Relaxed structures: WMoSe4

In WMoSe4, one Mo atom in 4 was replaced by Fe, Sb or Ta. All runs used one cell of 24 atoms, in which the atoms and the lattice relaxed.

Fe substituting for Mo in WMoSe4 (P-6m2), 1 in 4, spin-polarized, relaxed in rev-vdW-DF2 (VASP):
{"group": "P-6m2", "cell": {"a": 6.609, "c": 12.994}, "sites": [["Fe", "1b", 0, 0, 0.5], ["Mo", "3k", 0.0042, 0.5021, 0.5], ["Se", "2g", 0, 0, 0.1297], ["Se", "2h", "1/3", "2/3", 0.3696], ["Se", "6n", 0.3249, 0.1625, 0.3753], ["Se", "6n", 0.5001, 0.0002, 0.1299], ["W", "1c", "1/3", "2/3", 0], ["W", "3j", 0.3333, 0.1667, 0]]}

Sb substituting for Mo in WMoSe4 (P-6m2), 1 in 4, relaxed in rev-vdW-DF2 (VASP):
{"group": "P-6m2", "cell": {"a": 6.789, "c": 12.859}, "sites": [["Mo", "3k", 0.5032, 0.0064, 0.5], ["Sb", "1b", 0, 0, 0.5], ["Se", "2g", 0, 0, 0.1286], ["Se", "2h", "1/3", "2/3", 0.3743], ["Se", "6n", 0.3529, 0.1765, 0.3677], ["Se", "6n", 0.5, 0, 0.1286], ["W", "1c", "1/3", "2/3", 0], ["W", "3j", 0.3334, 0.1667, 0]]}

Ta substituting for Mo in WMoSe4 (P-6m2), 1 in 4, relaxed in rev-vdW-DF2 (VASP):
{"group": "P-6m2", "cell": {"a": 6.655, "c": 12.91}, "sites": [["Mo", "3k", 0.5003, 0.0005, 0.5], ["Se", "2g", 0, 0, 0.1299], ["Se", "2h", "1/3", "2/3", 0.3715], ["Se", "6n", 0.337, 0.1685, 0.3697], ["Se", "6n", 0.5, 0.0001, 0.1299], ["Ta", "1b", 0, 0, 0.5], ["W", "1c", "1/3", "2/3", 0], ["W", "3j", 0.3334, 0.1667, 0]]}
